Relaxed structures: PtCo2NiB4

Biaxial strain was applied to PtCo2NiB4 in the (100) plane. Positive strain is tensile. Indices refer to the conventional cell of the ordered crystal (Pm). The atoms and the rest of the lattice relaxed, so that the only stress is the imposed one.

PtCo2NiB4 (Pm), relaxed in r2SCAN (VASP):
{"group": "Pm", "cell": {"a": 3.955, "b": 3.048, "c": 5.652, "beta": 91.98}, "sites": [["B", "1a", 0.1336, 0, 0.9603], ["B", "1a", 0.3869, 0, 0.4827], ["B", "1b", 0.6033, 0.5, 0.5508], ["B", "1b", 0.8744, 0.5, 0.0127], ["Co", "1a", 0.6213, 0, 0.8229], ["Co", "1b", 0.3727, 0.5, 0.1564], ["Ni", "1b", 0.1191, 0.5, 0.6906], ["Pt", "1a", 0.8887, 0, 0.3237]]}

PtCo2NiB4 (Pm), -0.5% biaxial strain in the (100) plane, relaxed in r2SCAN (VASP):
{"group": "Pm", "cell": {"a": 3.976, "b": 3.034, "c": 5.621, "beta": 92.09}, "sites": [["B", "1a", 0.134, 0, 0.9598], ["B", "1a", 0.3868, 0, 0.481], ["B", "1b", 0.6024, 0.5, 0.5507], ["B", "1b", 0.8748, 0.5, 0.0129], ["Co", "1a", 0.6211, 0, 0.8226], ["Co", "1b", 0.3727, 0.5, 0.1581], ["Ni", "1b", 0.1196, 0.5, 0.691], ["Pt", "1a", 0.8887, 0, 0.3239]]}

PtCo2NiB4 (Pm), -0.5% biaxial strain in the (100) plane, relaxed in PBEsol (VASP):
{"group": "Pm", "cell": {"a": 3.978, "b": 3.037, "c": 5.554, "beta": 92.24}, "sites": [["B", "1a", 0.1351, 0, 0.9593], ["B", "1a", 0.3859, 0, 0.4792], ["B", "1b", 0.603, 0.5, 0.5502], ["B", "1b", 0.8745, 0.5, 0.0133], ["Co", "1a", 0.6205, 0, 0.8222], ["Co", "1b", 0.3732, 0.5, 0.1619], ["Ni", "1b", 0.1199, 0.5, 0.6907], ["Pt", "1a", 0.8878, 0, 0.3232]]}

PtCo2NiB4 (Pm), -1% biaxial strain in the (100) plane, relaxed in r2SCAN (VASP):
{"group": "Pm", "cell": {"a": 3.998, "b": 3.019, "c": 5.593, "beta": 92.18}, "sites": [["B", "1a", 0.1344, 0, 0.9595], ["B", "1a", 0.3865, 0, 0.4794], ["B", "1b", 0.6015, 0.5, 0.5506], ["B", "1b", 0.8754, 0.5, 0.013], ["Co", "1a", 0.6209, 0, 0.8224], ["Co", "1b", 0.3726, 0.5, 0.1596], ["Ni", "1b", 0.1202, 0.5, 0.6915], ["Pt", "1a", 0.8886, 0, 0.324]]}

PtCo2NiB4 (Pm), -1% biaxial strain in the (100) plane, relaxed in PBEsol (VASP):
{"group": "Pm", "cell": {"a": 4.0, "b": 3.022, "c": 5.526, "beta": 92.32}, "sites": [["B", "1a", 0.1354, 0, 0.9591], ["B", "1a", 0.3856, 0, 0.4778], ["B", "1b", 0.6023, 0.5, 0.5503], ["B", "1b", 0.875, 0.5, 0.0133], ["Co", "1a", 0.6204, 0, 0.8222], ["Co", "1b", 0.373, 0.5, 0.1629], ["Ni", "1b", 0.1206, 0.5, 0.691], ["Pt", "1a", 0.8876, 0, 0.3234]]}

PtCo2NiB4 (Pm), -1.5% biaxial strain in the (100) plane, relaxed in r2SCAN (VASP):
{"group": "Pm", "cell": {"a": 4.02, "b": 3.003, "c": 5.565, "beta": 92.27}, "sites": [["B", "1a", 0.1347, 0, 0.9593], ["B", "1a", 0.3861, 0, 0.4778], ["B", "1b", 0.6005, 0.5, 0.5504], ["B", "1b", 0.876, 0.5, 0.013], ["Co", "1a", 0.6208, 0, 0.8222], ["Co", "1b", 0.3724, 0.5, 0.1611], ["Ni", "1b", 0.1211, 0.5, 0.6919], ["Pt", "1a", 0.8883, 0, 0.3242]]}

PtCo2NiB4 (Pm), -1.5% biaxial strain in the (100) plane, relaxed in PBEsol (VASP):
{"group": "Pm", "cell": {"a": 4.022, "b": 3.007, "c": 5.498, "beta": 92.39}, "sites": [["B", "1a", 0.1357, 0, 0.959], ["B", "1a", 0.3852, 0, 0.4765], ["B", "1b", 0.6015, 0.5, 0.5503], ["B", "1b", 0.8755, 0.5, 0.0132], ["Co", "1a", 0.6204, 0, 0.8222], ["Co", "1b", 0.3727, 0.5, 0.1639], ["Ni", "1b", 0.1216, 0.5, 0.6913], ["Pt", "1a", 0.8873, 0, 0.3236]]}

PtCo2NiB4 (Pm), -1.5% biaxial strain in the (100) plane, other dimensions held, relaxed in r2SCAN (VASP):
{"group": "Pm", "cell": {"a": 3.956, "b": 3.003, "c": 5.565, "beta": 91.97}, "sites": [["B", "1a", 0.135, 0, 0.9591], ["B", "1a", 0.3855, 0, 0.4801], ["B", "1b", 0.6029, 0.5, 0.5513], ["B", "1b", 0.8746, 0.5, 0.0129], ["Co", "1a", 0.6205, 0, 0.8225], ["Co", "1b", 0.3736, 0.5, 0.1598], ["Ni", "1b", 0.12, 0.5, 0.6905], ["Pt", "1a", 0.8879, 0, 0.3238]]}

PtCo2NiB4 (Pm), -1.5% biaxial strain in the (100) plane, other dimensions held, relaxed in PBEsol (VASP):
{"group": "Pm", "cell": {"a": 3.957, "b": 3.007, "c": 5.498, "beta": 92.13}, "sites": [["B", "1a", 0.136, 0, 0.9587], ["B", "1a", 0.3848, 0, 0.4786], ["B", "1b", 0.6036, 0.5, 0.5509], ["B", "1b", 0.8741, 0.5, 0.0132], ["Co", "1a", 0.6201, 0, 0.8222], ["Co", "1b", 0.374, 0.5, 0.1631], ["Ni", "1b", 0.1203, 0.5, 0.6901], ["Pt", "1a", 0.8872, 0, 0.3232]]}
